Relaxed structures: V3Sb2

In V3Sb2, every V atom was replaced by Nb, Hf or Ta. Each began in the structure of V3Sb2, and the atoms and the lattice relaxed within its symmetry.

Nb3Sb2 (R-3m), relaxed in PBEsol:
{"group": "R-3m", "cell": {"a": 5.798, "c": 21.465}, "sites": [["Nb", "18h", 0.0071, 0.5036, 0.1086], ["Sb", "6c", 0, 0, 0.1111], ["Sb", "6c", 0, 0, 0.3328]]}

Hf3Sb2 (R-3m), relaxed in r2SCAN:
{"group": "R-3m", "cell": {"a": 6.199, "c": 21.712}, "sites": [["Hf", "18h", 0.0019, 0.501, 0.8926], ["Sb", "6c", 0, 0, 0.1099], ["Sb", "6c", 0, 0, 0.3329]]}

Hf3Sb2 (R-3m), relaxed in PBEsol:
{"group": "R-3m", "cell": {"a": 6.116, "c": 21.538}, "sites": [["Hf", "18h", 0.0025, 0.5012, 0.8913], ["Sb", "6c", 0, 0, 0.1053], ["Sb", "6c", 0, 0, 0.3328]]}

Ta3Sb2 (R-3m), relaxed in PBEsol:
{"group": "R-3m", "cell": {"a": 5.795, "c": 21.395}, "sites": [["Sb", "6c", 0, 0, 0.11], ["Sb", "6c", 0, 0, 0.3328], ["Ta", "18h", 0.0073, 0.5036, 0.1088]]}

Ta3Sb2 (R-3m), held on the lattice of V3Sb2, relaxed in r2SCAN:
{"group": "R-3m", "cell": {"a": 5.487, "c": 20.446}, "sites": [["Sb", "6c", 0, 0, 0.0996], ["Sb", "6c", 0, 0, 0.3334], ["Ta", "18h", 0.0022, 0.5011, 0.1096]]}

Ta3Sb2 (R-3m), held on the lattice of V3Sb2, relaxed in PBEsol:
{"group": "R-3m", "cell": {"a": 5.447, "c": 20.211}, "sites": [["Sb", "6c", 0, 0, 0.0938], ["Sb", "6c", 0, 0, 0.3336], ["Ta", "18h", 0.0014, 0.5007, 0.1103]]}
